BaSrTi2Se6 (P4/mmm)

BaSrTi2Se6 was modelled from BaSrTi2O6 (I-42m; itself made from SrTiO3 by substitution) by rearranging the Sr and Ba atoms into a pattern of space group P4/mmm, then replacing O by Se.

The geometry is from PBE (VASP, 520 eV cutoff) under symmetry constraints. Values from the machine-learned potential SevenNet-l3i5 follow a separate relaxation.

Computing times, on virtual CPUs of a shared server
Method | k-points | One run
PBE (VASP) | 7×7×4 | 2.8 min on 2 CPUs
r2SCAN (VASP) | 7×7×4 | 3.2 min on 4 CPUs
SevenNet-l3i5 | n/a | under 1 s on 1 CPU
One run is the wall time to compute the 10-atom cell from scratch, at fixed geometry with those k-points, plus any analysis of its bands, orbitals and charges, which differs between methods.

A machine-learned potential finds that this structure, once disturbed, distorts and gains at least 72 meV per atom. The density of states is a broadened average over interpolated bands, and can be 20% or more from the value at the Fermi level itself.

{"space_group": "P4/mmm (No. 123)", "abc_angstrom": [5.058, 5.058, 10.096], "angles": [90, 90, 90], "sites": [["Se", "4i", 0, 0.5, 0.245], ["Se", "1a", 0, 0, 0], ["Se", "1b", 0, 0, 0.5], ["Ti", "2g", 0, 0, 0.2485], ["Sr", "1c", 0.5, 0.5, 0], ["Ba", "1d", 0.5, 0.5, 0.5]]}

Property | PBE | SevenNet-l3i5
Formation energy (eV/atom) | −1.354 | −1.387
Volume per atom (Å³) | 25.83 | 25.95
Density of states at E_F (states/eV per atom) | 0.37 | n/a

It has no band gap in PBE, and the states at the Fermi level are mainly Se p and Ti d.

At 0 K, SevenNet-l3i5 finds it unstable, with imaginary vibration at the zone centre (down to 85i cm⁻¹).